Relaxed structures: MnZn5Se6

In MnZn5Se6, one Se atom in 12 (site 4 of 4) was replaced by P, Te or Bi. All runs used one cell of 24 atoms, in which the atoms and the lattice relaxed.

MnZn5Se6 (Pmm2), spin-polarized, relaxed in PBE (GPAW):
{"group": "Pmm2", "cell": {"a": 4.066, "b": 12.209, "c": 5.752}, "sites": [["Mn", "1b", 0, 0.5, 0.0011], ["Se", "1a", 0, 0, 0.2523], ["Se", "1d", 0.5, 0.5, 0.7391], ["Se", "2g", 0, 0.3301, 0.2514], ["Se", "2h", 0.5, 0.1657, 0.752], ["Zn", "1c", 0.5, 0, 0.501], ["Zn", "2g", 0, 0.1649, 0.0004], ["Zn", "2h", 0.5, 0.3308, 0.4995]]}

P substituting for Se (site 4 of 4) in MnZn5Se6 (Pmm2), 1 in 12, spin-polarized, relaxed in PBE (GPAW):
{"group": "Amm2", "cell": {"a": 12.181, "b": 8.042, "c": 11.45}, "sites": [["Mn", "4e", 0.5, 0.2405, 0.7547], ["P", "2b", 0.5, 0, 0.8741], ["Se", "2b", 0.5, 0, 0.3784], ["Se", "4c", 0.1668, 0, 0.3753], ["Se", "4c", 0.1671, 0, 0.8757], ["Se", "4d", 0, 0.2498, 0.125], ["Se", "8f", 0.3337, 0.2475, 0.1258], ["Zn", "2a", 0, 0, 0.4994], ["Zn", "2a", 0, 0, 0.9989], ["Zn", "4c", 0.3313, 0, 0.5028], ["Zn", "4c", 0.3414, 0, 0.9903], ["Zn", "8f", 0.1662, 0.2494, 0.7495]]}

Te substituting for Se (site 4 of 4) in MnZn5Se6 (Pmm2), 1 in 12, spin-polarized, relaxed in PBE (GPAW):
{"group": "Amm2", "cell": {"a": 12.318, "b": 8.165, "c": 11.562}, "sites": [["Mn", "4e", 0.5, 0.2342, 0.2398], ["Se", "2b", 0.5, 0, 0.383], ["Se", "4c", 0.1617, 0, 0.8742], ["Se", "4c", 0.1649, 0, 0.375], ["Se", "4d", 0, 0.25, 0.6249], ["Se", "8f", 0.3261, 0.2499, 0.6246], ["Te", "2b", 0.5, 0, 0.8772], ["Zn", "2a", 0, 0, 0.0015], ["Zn", "2a", 0, 0, 0.5007], ["Zn", "4c", 0.3218, 0, 0.0028], ["Zn", "4c", 0.3295, 0, 0.5003], ["Zn", "8f", 0.1633, 0.25, 0.7513]]}

Bi substituting for Se (site 4 of 4) in MnZn5Se6 (Pmm2), 1 in 12, spin-polarized, relaxed in PBE (GPAW):
{"group": "Amm2", "cell": {"a": 12.403, "b": 8.083, "c": 11.596}, "sites": [["Bi", "2b", 0.5, 0, 0.866], ["Mn", "4e", 0.5, 0.2192, 0.2348], ["Se", "2b", 0.5, 0, 0.3871], ["Se", "4c", 0.1592, 0, 0.875], ["Se", "4c", 0.1648, 0, 0.3772], ["Se", "4d", 0, 0.2494, 0.1265], ["Se", "8f", 0.3261, 0.2479, 0.1266], ["Zn", "2a", 0, 0, 0.002], ["Zn", "2a", 0, 0, 0.5018], ["Zn", "4c", 0.3225, 0, 0.9966], ["Zn", "4c", 0.3273, 0, 0.5041], ["Zn", "8f", 0.1627, 0.2499, 0.7521]]}
